HfTiSi2S8 (I-4m2)

This crystal was built from HfSiO4 (I41/amd) by replacing O by S, then replacing 50% of the Hf by Ti in an ordered pattern.

Method
r2SCAN: meta-GGA DFT (our DFT code), gave the structure
HSE06: hybrid DFT (VASP), at the r2SCAN geometry
PBEsol: plane-wave DFT (our DFT code), relaxed for itself

Computing times, on virtual CPUs of a shared AMD EPYC server
Method | k-points | One run
r2SCAN (our DFT code) | 5×5×5 | 54 s on 1 CPU
PBEsol (our DFT code) | 5×5×5 | 36 s on 1 CPU
GLLB-SC (GPAW) | 5×5×5 | not given
TASK (GPAW) | 5×5×5 | not given
r2SCAN0 (our DFT code) | 3×3×3 | 58 s on 2 CPUs
HSE06 (VASP) | 3×3×3 | not given
PBEsol+DMFT (w2dynamics) | 6×6×6 | not given
One run is the wall time to compute the 12-atom cell from scratch, at fixed geometry with those k-points, plus any analysis of its bands, orbitals and charges, which differs between methods. DMFT's k-points and times are for primitive cells, which can have fewer atoms, and one run covers its bands and all the iterations of its loop.

The formation energy's elemental references include the S8 molecule.

Structure
The crystal is tetragonal (I-4m2). Its primitive cell in fractional coordinates:
a, b, c = 6.812, 6.812, 6.812 Å; α, β, γ = 106.86°, 106.86°, 114.84°
S 0.1116 0.2974 0.8142
S 0.6374 0.9572 0.6802
S 0.0428 0.723 0.6802
S 0.7026 0.5168 0.8142
S 0.4832 0.2974 0.1858
S 0.277 0.9572 0.3198
S 0.0428 0.3626 0.3198
S 0.7026 0.8884 0.1858
Si 0.5 0.5 0
Si 0.25 0.75 0.5
Ti 0.75 0.25 0.5
Hf 0 0 0

Properties
Method | Band gap (eV) | Formation energy (eV/atom) | Volume per atom (Å³) | Bulk modulus (GPa)
r2SCAN | 1.07 | −1.050 | 20.14 | n/a
HSE06 | 1.84 | n/a | n/a | n/a
PBEsol | 0.90 | −0.954 | 19.68 | 92

In r2SCAN the gap is indirect; the valence edge is mainly S p; the conduction edge is mainly Ti d. r2SCAN0 typically makes a semiconductor's gap 0.7 eV too wide. The hybrid r2SCAN0 in our DFT code disagrees on the band gap, giving 2.70 eV. Dynamical mean-field theory (PBEsol+DMFT in w2dynamics; U = 3.7 eV and J = 0.57 eV on Ti d; a static U of 3 eV on S p) describes the paramagnet at 600 K. Such results depend on U and J, and a gap is typically 0.6 eV off. The paramagnet is an insulator, whose states are 3% Ti d just below the gap and 80% just above. It has a gap of about 1.1 eV and no large unscreened d moment.

Stability
At 0 K, r2SCAN finds it unstable, with imaginary vibration at the zone centre (down to 49i cm⁻¹).